Relaxed structures: Zn2STe

In Zn2STe, every Zn atom was replaced by Mg or Cd. Each began in the structure of Zn2STe, and the atoms and the lattice relaxed within its symmetry.

Zn2STe (P3m1), relaxed in LDA (Quantum ESPRESSO):
{"group": "P3m1", "cell": {"a": 3.989, "c": 6.576}, "sites": [["S", "1b", "1/3", "2/3", 0.3772], ["Te", "1c", "2/3", "1/3", 0.8693], ["Zn", "1b", "1/3", "2/3", 0.0298], ["Zn", "1c", "2/3", "1/3", 0.4738]]}

Zn2STe (P3m1), relaxed in SCAN (GPAW):
{"group": "P3m1", "cell": {"a": 4.045, "c": 6.657}, "sites": [["S", "1b", "1/3", "2/3", 0.376], ["Te", "1c", "2/3", "1/3", 0.8707], ["Zn", "1b", "1/3", "2/3", 0.0272], ["Zn", "1c", "2/3", "1/3", 0.4761]]}

Mg2STe (P3m1), relaxed in PBEsol (VASP):
{"group": "P3m1", "cell": {"a": 4.278, "c": 6.939}, "sites": [["Mg", "1b", "1/3", "2/3", 0.0315], ["Mg", "1c", "2/3", "1/3", 0.4662], ["S", "1b", "1/3", "2/3", 0.383], ["Te", "1c", "2/3", "1/3", 0.8693]]}

Cd2STe (P3m1), relaxed in SCAN (GPAW):
{"group": "P3m1", "cell": {"a": 4.368, "c": 7.169}, "sites": [["Cd", "1b", "1/3", "2/3", 0.0258], ["Cd", "1c", "2/3", "1/3", 0.4758], ["S", "1b", "1/3", "2/3", 0.3791], ["Te", "1c", "2/3", "1/3", 0.8693]]}
